Crystal record: Pt3P2 (P-4m2)

This crystal was derived from Rh3P2 (P-4m2) by replacing Rh by Pt.

The geometry is from r2SCAN (500 eV cutoff) under symmetry constraints. Values from the hybrid HSE06 follow a separate relaxation.

Computing times, on virtual CPUs of a shared AMD EPYC server
Method | k-points | One run
r2SCAN | 12×12×6 | 60 s on 1 CPU
r2SCAN+SOC | 12×12×6 | 1.9 min on 1 CPU
HSEsol | 10×10×5 | 53 s on 4 CPUs
HSE06 | 10×10×5 | 50 s on 4 CPUs
One run is the wall time to compute the 5-atom cell from scratch, at fixed geometry with those k-points, plus any analysis of its bands, orbitals and charges, which differs between methods.

A machine-learned potential finds that this structure, once disturbed, distorts and gains at least 109 meV per atom. The formation energy's elemental references include orthorhombic P. The plasma energy is the unscreened one, from the bands' slopes on the Fermi surface, which was sampled on a fine grid of its own, and not on the k-mesh. It is not the plasmon's energy, which is shifted by transitions between bands. Among metals that have been measured, Drude fits to optical data mostly come within 10% of such values for simple and noble metals. They are up to about 40% lower for transition metals and their compounds, and lower still for strongly correlated ones. The mean over directions is a root mean square. Spin-orbit coupling can matter with Pt: in tests on metals with 5d elements, it lowered the plasma energy by 5% typically and 17% at most. The product ρλ of resistivity and mean free path follows from the Fermi surface alone, which was sampled on a fine grid of its own, and not on the k-mesh. It assumes one mean free path λ for all electrons, and gives neither ρ nor λ by itself. The smaller it is, the less resistivity a thin film's or wire's surfaces add. As a guide to real films it is rough: among metals that have been measured, fits to resistivity against thickness match it for some, and are larger for most, at times tenfold. The mean over directions is a harmonic one. Spin-orbit coupling can matter with Pt: in tests on W and Pt, it raised ρλ by 10 to 25%. HSE06 tends to make a metal's bands too wide and its moments too large, so a GGA is often nearer to measurement.

data_Pt3P2
_symmetry_space_group_name_H-M 'P-4m2'
_symmetry_Int_Tables_number 115
_cell_length_a 3.566
_cell_length_b 3.566
_cell_length_c 6.159
_cell_angle_alpha 90
_cell_angle_beta 90
_cell_angle_gamma 90
loop_
_atom_site_label
_atom_site_fract_x
_atom_site_fract_y
_atom_site_fract_z
P1 0.5 0 0.2556
Pt1 0 0 0
Pt2 0 0.5 0.3672

Method | Formation energy (eV/atom) | Volume per atom (Å³) | Drude plasma energy (mean over directions), in eV | Resistivity times mean free path, ρλ (mean over directions), in 10⁻¹⁶ Ω m²
r2SCAN | −0.281 | 15.67 | 4.09 | 14.0
HSE06 | −0.355 | 15.44 | n/a | n/a

It has no band gap in r2SCAN. It has none in HSEsol or HSE06 either.

At 0 K, PBEsol in a DFT program finds it unstable, with imaginary vibration at the zone centre (down to 35i cm⁻¹).